PbCdSn2Se4 (Imma)

PbCdSn2Se4 was built from PbCdSn2Se4 (P2/m) by rearranging the Cd and Sn atoms into a pattern of space group Imma.

We optimised the atoms and lattice with plane-wave r2SCAN in VASP, keeping the symmetry. For comparison we relaxed it with PBEsol (VASP) and the machine-learned potential PET-MAD-S 1.6.

Computing times, on virtual CPUs of a shared Intel Xeon server
Method | k-points | One run
r2SCAN (VASP) | 4×4×4 | not given
r2SCAN (GPAW) | 4×4×4 | 6.7 min on 8 CPUs
PBEsol (VASP) | 4×4×4 | not given
MS0 (VASP) | 4×4×4 | not given
HSE06 (VASP) | 2×2×2 | not given
HSE12s (VASP) | 2×2×2 | not given
PET-MAD-S 1.6 | n/a | under 1 s on 1 CPU
One run is the wall time to compute the 16-atom cell from scratch, at fixed geometry with those k-points, plus any analysis of its bands, orbitals and charges, which differs between methods.

{"space_group": "Imma (No. 74)", "abc_angstrom": [8.451, 8.474, 11.974], "angles": [90, 90, 90], "sites": [["Se", "8i", 0.2609, 0.25, 0.0028], ["Se", "8h", 0, 0.0056, 0.2552], ["Cd", "4b", 0, 0, 0.5], ["Sn", "4a", 0, 0, 0], ["Sn", "4c", 0.25, 0.25, 0.25], ["Pb", "4d", 0.25, 0.25, 0.75]]}

Cd has 6 Se at 2.93 Å; Sn has 6 Se at 2.96 to 3.06 Å; Pb has 6 Se at 3.03 Å.

At 0 K, PET-MAD-S 1.6 finds no imaginary vibration at the zone centre. In r2SCAN another ordering, of space group Cmmm, lies 15 meV/atom lower.

Method | Formation energy (eV/atom) | Volume per atom (Å³) | Bulk modulus (GPa)
r2SCAN | −0.514 | 26.79 | n/a
PBEsol | −0.456 | 25.90 | n/a
PET-MAD-S 1.6 | −0.524 | 26.84 | 51

It has no band gap in r2SCAN.